Relaxed structures: KScTi2O6

Hydrostatic pressure was applied to KScTi2O6. The atoms and the lattice relaxed at each pressure.

KScTi2O6 (I-42m), at 3 GPa, relaxed in PBEsol (VASP):
{"group": "I-42m", "cell": {"a": 5.254, "c": 7.775}, "sites": [["K", "2b", 0, 0, 0.5], ["O", "4c", 0, 0.5, 0], ["O", "8i", 0.1796, 0.1796, 0.7873], ["Sc", "2a", 0, 0, 0], ["Ti", "4d", 0, 0.5, 0.25]]}

KScTi2O6 (I-42m), at 6 GPa, relaxed in PBEsol (VASP):
{"group": "I-42m", "cell": {"a": 5.224, "c": 7.754}, "sites": [["K", "2b", 0, 0, 0.5], ["O", "4c", 0, 0.5, 0], ["O", "8i", 0.1792, 0.1792, 0.787], ["Sc", "2a", 0, 0, 0], ["Ti", "4d", 0, 0.5, 0.25]]}

KScTi2O6 (I-42m), at 12 GPa, relaxed in PBEsol (VASP):
{"group": "I-42m", "cell": {"a": 5.169, "c": 7.714}, "sites": [["K", "2b", 0, 0, 0.5], ["O", "4c", 0, 0.5, 0], ["O", "8i", 0.1782, 0.1782, 0.7865], ["Sc", "2a", 0, 0, 0], ["Ti", "4d", 0, 0.5, 0.25]]}
